Relaxed structures: GaN

In GaN, one Ga atom in 16 was replaced by Ca or Sc. All runs used one cell of 32 atoms, in which the atoms and the lattice relaxed.

GaN (Fm-3m), relaxed in r2SCAN0 (our DFT code):
{"group": "Fm-3m", "cell": {"a": 4.184}, "sites": [["Ga", "4a", 0, 0, 0], ["N", "4b", 0, 0, 0.5]]}

Ca substituting for Ga in GaN (Fm-3m), 1 in 16, spin-polarized, relaxed in r2SCAN (our DFT code):
{"group": "Im-3m", "cell": {"a": 8.522}, "sites": [["Ca", "2a", 0, 0, 0], ["Ga", "6b", 0, 0, 0.5], ["Ga", "24h", 0, 0.2518, 0.2518], ["N", "8c", 0.25, 0.25, 0.25], ["N", "12d", 0, 0.25, 0.5], ["N", "12e", 0, 0, 0.268]]}

Ca substituting for Ga in GaN (Fm-3m), 1 in 16, spin-polarized, relaxed in PBEsol (our DFT code):
{"group": "Im-3m", "cell": {"a": 8.522}, "sites": [["Ca", "2a", 0, 0, 0], ["Ga", "6b", 0, 0, 0.5], ["Ga", "24h", 0, 0.2516, 0.2516], ["N", "8c", 0.25, 0.25, 0.25], ["N", "12d", 0, 0.25, 0.5], ["N", "12e", 0, 0, 0.2677]]}

Ca substituting for Ga in GaN (Fm-3m), 1 in 16, spin-polarized, relaxed in r2SCAN+D3(BJ)-ATM (our DFT code):
{"group": "Im-3m", "cell": {"a": 8.502}, "sites": [["Ca", "2a", 0, 0, 0], ["Ga", "6b", 0, 0, 0.5], ["Ga", "24h", 0, 0.2517, 0.2517], ["N", "8c", 0.25, 0.25, 0.25], ["N", "12d", 0, 0.25, 0.5], ["N", "12e", 0, 0, 0.2679]]}

Sc substituting for Ga in GaN (Fm-3m), 1 in 16, relaxed in r2SCAN (our DFT code):
{"group": "Im-3m", "cell": {"a": 8.475}, "sites": [["Ga", "6b", 0, 0, 0.5], ["Ga", "24h", 0, 0.2516, 0.2516], ["N", "8c", 0.25, 0.25, 0.25], ["N", "12d", 0, 0.25, 0.5], ["N", "12e", 0, 0, 0.2578], ["Sc", "2a", 0, 0, 0]]}

Sc substituting for Ga in GaN (Fm-3m), 1 in 16, relaxed in PBEsol (our DFT code):
{"group": "Im-3m", "cell": {"a": 8.476}, "sites": [["Ga", "6b", 0, 0, 0.5], ["Ga", "24h", 0, 0.2515, 0.2515], ["N", "8c", 0.25, 0.25, 0.25], ["N", "12d", 0, 0.25, 0.5], ["N", "12e", 0, 0, 0.2574], ["Sc", "2a", 0, 0, 0]]}

Sc substituting for Ga in GaN (Fm-3m), 1 in 16, relaxed in vdW-DF3-opt1 (Quantum ESPRESSO):
{"group": "Im-3m", "cell": {"a": 8.501}, "sites": [["Ga", "6b", 0, 0, 0.5], ["Ga", "24h", 0, 0.2515, 0.2515], ["N", "8c", 0.25, 0.25, 0.25], ["N", "12d", 0, 0.25, 0.5], ["N", "12e", 0, 0, 0.2574], ["Sc", "2a", 0, 0, 0]]}

Sc substituting for Ga in GaN (Fm-3m), 1 in 16, relaxed in r2SCAN+D3(BJ)-ATM (our DFT code):
{"group": "Im-3m", "cell": {"a": 8.456}, "sites": [["Ga", "6b", 0, 0, 0.5], ["Ga", "24h", 0, 0.2516, 0.2516], ["N", "8c", 0.25, 0.25, 0.25], ["N", "12d", 0, 0.25, 0.5], ["N", "12e", 0, 0, 0.2577], ["Sc", "2a", 0, 0, 0]]}

Sc substituting for Ga in GaN (Fm-3m), 1 in 16, relaxed in r2SCAN0 (our DFT code):
{"group": "Im-3m", "cell": {"a": 8.411}, "sites": [["Ga", "6b", 0, 0, 0.5], ["Ga", "24h", 0, 0.2517, 0.2517], ["N", "8c", 0.25, 0.25, 0.25], ["N", "12d", 0, 0.25, 0.5], ["N", "12e", 0, 0, 0.2578], ["Sc", "2a", 0, 0, 0]]}

Sc substituting for Ga in GaN (Fm-3m), 1 in 16, relaxed in HSE06 (our DFT code):
{"group": "Im-3m", "cell": {"a": 8.459}, "sites": [["Ga", "6b", 0, 0, 0.5], ["Ga", "24h", 0, 0.2516, 0.2516], ["N", "8c", 0.25, 0.25, 0.25], ["N", "12d", 0, 0.25, 0.5], ["N", "12e", 0, 0, 0.2575], ["Sc", "2a", 0, 0, 0]]}
